Computed properties of NaKH2O2 (Pm)

This crystal was derived from NaAgH2O2 (Pm; itself made from NaOH by substitution) by replacing Ag by K.

PBEsol: plane-wave DFT (VASP), gave the structure
SevenNet-l3i5: machine-learned potential, relaxed for itself

Computing times, on virtual CPUs of a shared server
Method | k-points | One run
PBEsol (VASP) | 11×10×7 | 3 min on 1 CPU
SevenNet-l3i5 | n/a | under 1 s on 1 CPU
One run is the wall time to compute the 6-atom cell from scratch, at fixed geometry with those k-points, plus any analysis of its bands, orbitals and charges, which differs between methods.

The cell's proportions changed by 25% as it relaxed.

{"space_group": "Pm (No. 6)", "abc_angstrom": [3.875, 3.832, 5.53], "angles": [90, 105.98, 90], "sites": [["H", "1a", 0.9629, 0, 0.4072], ["H", "1b", 0.0264, 0.5, 0.5909], ["O", "1b", 0.1972, 0.5, 0.7577], ["O", "1a", 0.7357, 0, 0.2755], ["Na", "1b", 0.3903, 0.5, 0.1822], ["K", "1a", 0.6875, 0, 0.7865]]}

Band gap (eV): PBEsol gives 2.84
Formation energy (eV/atom): PBEsol gives −1.335, SevenNet-l3i5 gives −1.286
Volume per atom (Å³): PBEsol gives 13.16, SevenNet-l3i5 gives 14.59
Harmonic-mean electron mass (m_e): PBEsol gives 0.483

In PBEsol the gap is direct; the valence edge is mainly O p; the conduction edge is mainly Na s and O s.

At 0 K, SevenNet-l3i5 finds it unstable, with imaginary vibration at the zone centre (down to 64i cm⁻¹).